Relaxed structures: CdZnSe2

In CdZnSe2, every Se atom was replaced by S or Te. Each began in the structure of CdZnSe2, and the atoms and the lattice relaxed within its symmetry.

CdZnSe2 (R-3m), unstable to distortion according to a learned potential, relaxed in PBE (VASP):
{"group": "R-3m", "cell": {"a": 3.919, "c": 19.37}, "sites": [["Cd", "3a", 0, 0, 0], ["Se", "6c", 0, 0, 0.2432], ["Zn", "3b", 0, 0, 0.5]]}

CdZnS2 (R-3m), unstable to distortion according to a learned potential, relaxed in PBE (VASP):
{"group": "R-3m", "cell": {"a": 3.74, "c": 18.485}, "sites": [["Cd", "3a", 0, 0, 0], ["S", "6c", 0, 0, 0.2428], ["Zn", "3b", 0, 0, 0.5]]}

CdZnTe2 (R-3m), unstable to distortion according to a learned potential, relaxed in PBE (VASP):
{"group": "R-3m", "cell": {"a": 4.189, "c": 20.8}, "sites": [["Cd", "3a", 0, 0, 0], ["Te", "6c", 0, 0, 0.2439], ["Zn", "3b", 0, 0, 0.5]]}

CdZnS2 (R-3m), held on the lattice of CdZnSe2, relaxed in PBE (VASP):
{"group": "R-3m", "cell": {"a": 3.919, "c": 19.37}, "sites": [["Cd", "3a", 0, 0, 0], ["S", "6c", 0, 0, 0.2433], ["Zn", "3b", 0, 0, 0.5]]}
